Computed properties of CsKTe (R-3m)

CsKTe was built from CsTlSe (C2/m) by replacing Tl by K, then replacing Se by Te.

How was it computed?
The geometry is from r2SCAN (our DFT code, 500 eV cutoff) under symmetry constraints. Single-point runs followed with the hybrid HSE06 (our DFT code). Values from PBEsol (our DFT code) and the machine-learned potential MACE-MPA-0 follow a separate relaxation.

Computing times, on virtual CPUs of a shared AMD EPYC server
Method | k-points | One run
r2SCAN (our DFT code) | 5×5×5 | 44 s on 1 CPU
PBEsol (our DFT code) | 5×5×5 | 28 s on 1 CPU
r2SCAN+D4 (our DFT code) | 5×5×5 | 28 s on 1 CPU
TASK (GPAW) | 5×5×5 | not given
HISS (our DFT code) | 3×3×3 | 51 s on 1 CPU
HSE06 (our DFT code) | 3×3×3 | 44 s on 1 CPU
MACE-MPA-0 | n/a | under 1 s on 1 CPU
One run is the wall time to compute the 6-atom cell from scratch, at fixed geometry with those k-points, plus any analysis of its bands, orbitals and charges, which differs between methods.

Spin-orbit coupling is left out of the properties listed below, though the crystal holds Te.

Where are the atoms?
The crystal is trigonal (R-3m). Its primitive cell in POSCAR format:
CsKTe
1.0
5.1866 -3.0083 -0.4978
5.1866 3.0083 -0.4978
-2.4942 0 10.3716
Te Cs K
2 2 2
Direct
0.2567 0.2567 0.7702
0.7433 0.7433 0.2298
0.1253 0.1253 0.376
0.8747 0.8747 0.624
0.3724 0.3724 0.1172
0.6276 0.6276 0.8828

What is known of its stability?
At 0 K, r2SCAN finds no imaginary vibration at the zone centre.

What does the calculation predict?
Property | Method and value
Band gap (eV) | r2SCAN gives 2.33, HSE06 gives 2.70, PBEsol gives 1.98
Formation energy (eV/atom) | r2SCAN gives −1.221, PBEsol gives −1.008, MACE-MPA-0 gives −1.042
Volume per atom (Å³) | r2SCAN gives 52.70, PBEsol gives 50.29, MACE-MPA-0 gives 52.32
Mean static permittivity | r2SCAN gives 5.9, PBEsol gives 6.3
Bulk modulus (GPa) | PBEsol gives 12, MACE-MPA-0 gives 11
Harmonic-mean electron mass (m_e) | r2SCAN gives 0.331, PBEsol gives 0.309
Long-wavelength refractive index | r2SCAN gives 1.82, PBEsol gives 1.91

In r2SCAN the gap is indirect; the valence edge is mainly Te p. TASK in the program GPAW disagrees on the band gap, giving 4.45 eV.